Relaxed structures: Cs2LiInCl6

In Cs2LiInCl6, every In atom was replaced by Sb or Bi. Each began in the structure of Cs2LiInCl6, and the atoms and the lattice relaxed within its symmetry.

Cs2LiInCl6 (Fm-3m), relaxed in PBEsol (GPAW):
{"group": "Fm-3m", "cell": {"a": 10.215}, "sites": [["Cl", "24e", 0, 0, 0.2532], ["Cs", "8c", 0.25, 0.25, 0.25], ["In", "4b", 0, 0, 0.5], ["Li", "4a", 0, 0, 0]]}

Cs2LiInCl6 (Fm-3m), relaxed in LDA (ABINIT):
{"group": "Fm-3m", "cell": {"a": 10.002}, "sites": [["Cl", "24e", 0, 0, 0.2505], ["Cs", "8c", 0.25, 0.25, 0.25], ["In", "4b", 0, 0, 0.5], ["Li", "4a", 0, 0, 0]]}

Cs2LiInCl6 (Fm-3m), relaxed in MS1 (VASP):
{"group": "Fm-3m", "cell": {"a": 10.437}, "sites": [["Cl", "24e", 0, 0, 0.2558], ["Cs", "8c", 0.25, 0.25, 0.25], ["In", "4b", 0, 0, 0.5], ["Li", "4a", 0, 0, 0]]}

Cs2LiInCl6 (Fm-3m), relaxed in r2SCANh (VASP):
{"group": "Fm-3m", "cell": {"a": 10.304}, "sites": [["Cl", "24e", 0, 0, 0.2545], ["Cs", "8c", 0.25, 0.25, 0.25], ["In", "4b", 0, 0, 0.5], ["Li", "4a", 0, 0, 0]]}

Cs2LiInCl6 (Fm-3m), relaxed in vdW-DF-cx (SIESTA):
{"group": "Fm-3m", "cell": {"a": 10.282}, "sites": [["Cl", "24e", 0, 0, 0.2519], ["Cs", "8c", 0.25, 0.25, 0.25], ["In", "4b", 0, 0, 0.5], ["Li", "4a", 0, 0, 0]]}

Cs2LiSbCl6 (Fm-3m), relaxed in PBEsol (GPAW):
{"group": "Fm-3m", "cell": {"a": 10.395}, "sites": [["Cl", "24e", 0, 0, 0.2466], ["Cs", "8c", 0.25, 0.25, 0.25], ["Li", "4a", 0, 0, 0], ["Sb", "4b", 0, 0, 0.5]]}

Cs2LiSbCl6 (Fm-3m), relaxed in r2SCAN (GPAW):
{"group": "Fm-3m", "cell": {"a": 10.511}, "sites": [["Cl", "24e", 0, 0, 0.2477], ["Cs", "8c", 0.25, 0.25, 0.25], ["Li", "4a", 0, 0, 0], ["Sb", "4b", 0, 0, 0.5]]}

Cs2LiSbCl6 (Fm-3m), relaxed in MS1 (VASP):
{"group": "Fm-3m", "cell": {"a": 10.62}, "sites": [["Cl", "24e", 0, 0, 0.2489], ["Cs", "8c", 0.25, 0.25, 0.25], ["Li", "4a", 0, 0, 0], ["Sb", "4b", 0, 0, 0.5]]}

Cs2LiSbCl6 (Fm-3m), relaxed in r2SCANh (VASP):
{"group": "Fm-3m", "cell": {"a": 10.482}, "sites": [["Cl", "24e", 0, 0, 0.2476], ["Cs", "8c", 0.25, 0.25, 0.25], ["Li", "4a", 0, 0, 0], ["Sb", "4b", 0, 0, 0.5]]}

Cs2LiBiCl6 (Fm-3m), relaxed in PBEsol (GPAW):
{"group": "Fm-3m", "cell": {"a": 10.491}, "sites": [["Bi", "4b", 0, 0, 0.5], ["Cl", "24e", 0, 0, 0.2436], ["Cs", "8c", 0.25, 0.25, 0.25], ["Li", "4a", 0, 0, 0]]}

Cs2LiBiCl6 (Fm-3m), relaxed in LDA (ABINIT):
{"group": "Fm-3m", "cell": {"a": 10.268}, "sites": [["Bi", "4b", 0, 0, 0.5], ["Cl", "24e", 0, 0, 0.2405], ["Cs", "8c", 0.25, 0.25, 0.25], ["Li", "4a", 0, 0, 0]]}

Cs2LiBiCl6 (Fm-3m), relaxed in r2SCAN (GPAW):
{"group": "Fm-3m", "cell": {"a": 10.604}, "sites": [["Bi", "4b", 0, 0, 0.5], ["Cl", "24e", 0, 0, 0.2447], ["Cs", "8c", 0.25, 0.25, 0.25], ["Li", "4a", 0, 0, 0]]}

Cs2LiBiCl6 (Fm-3m), relaxed in MS1 (VASP):
{"group": "Fm-3m", "cell": {"a": 10.703}, "sites": [["Bi", "4b", 0, 0, 0.5], ["Cl", "24e", 0, 0, 0.246], ["Cs", "8c", 0.25, 0.25, 0.25], ["Li", "4a", 0, 0, 0]]}

Cs2LiBiCl6 (Fm-3m), relaxed in r2SCANh (VASP):
{"group": "Fm-3m", "cell": {"a": 10.57}, "sites": [["Bi", "4b", 0, 0, 0.5], ["Cl", "24e", 0, 0, 0.2444], ["Cs", "8c", 0.25, 0.25, 0.25], ["Li", "4a", 0, 0, 0]]}

Cs2LiBiCl6 (Fm-3m), relaxed in vdW-DF-cx (SIESTA):
{"group": "Fm-3m", "cell": {"a": 10.565}, "sites": [["Bi", "4b", 0, 0, 0.5], ["Cl", "24e", 0, 0, 0.2426], ["Cs", "8c", 0.25, 0.25, 0.25], ["Li", "4a", 0, 0, 0]]}

Cs2LiBiCl6 (Fm-3m), held on the lattice of Cs2LiInCl6, relaxed in PBEsol (GPAW):
{"group": "Fm-3m", "cell": {"a": 10.215}, "sites": [["Bi", "4b", 0, 0, 0.5], ["Cl", "24e", 0, 0, 0.2401], ["Cs", "8c", 0.25, 0.25, 0.25], ["Li", "4a", 0, 0, 0]]}

Cs2LiBiCl6 (Fm-3m), held on the lattice of Cs2LiInCl6, relaxed in r2SCAN (GPAW):
{"group": "Fm-3m", "cell": {"a": 10.329}, "sites": [["Bi", "4b", 0, 0, 0.5], ["Cl", "24e", 0, 0, 0.2412], ["Cs", "8c", 0.25, 0.25, 0.25], ["Li", "4a", 0, 0, 0]]}

Cs2LiBiCl6 (Fm-3m), held on the lattice of Cs2LiInCl6, relaxed in MS1 (VASP):
{"group": "Fm-3m", "cell": {"a": 10.438}, "sites": [["Bi", "4b", 0, 0, 0.5], ["Cl", "24e", 0, 0, 0.2424], ["Cs", "8c", 0.25, 0.25, 0.25], ["Li", "4a", 0, 0, 0]]}

Cs2LiBiCl6 (Fm-3m), held on the lattice of Cs2LiInCl6, relaxed in r2SCANh (VASP):
{"group": "Fm-3m", "cell": {"a": 10.305}, "sites": [["Bi", "4b", 0, 0, 0.5], ["Cl", "24e", 0, 0, 0.2409], ["Cs", "8c", 0.25, 0.25, 0.25], ["Li", "4a", 0, 0, 0]]}

Cs2LiBiCl6 (Fm-3m), held on the lattice of Cs2LiInCl6, relaxed in HSE06 (VASP):
{"group": "Fm-3m", "cell": {"a": 10.394}, "sites": [["Bi", "4b", 0, 0, 0.5], ["Cl", "24e", 0, 0, 0.2425], ["Cs", "8c", 0.25, 0.25, 0.25], ["Li", "4a", 0, 0, 0]]}
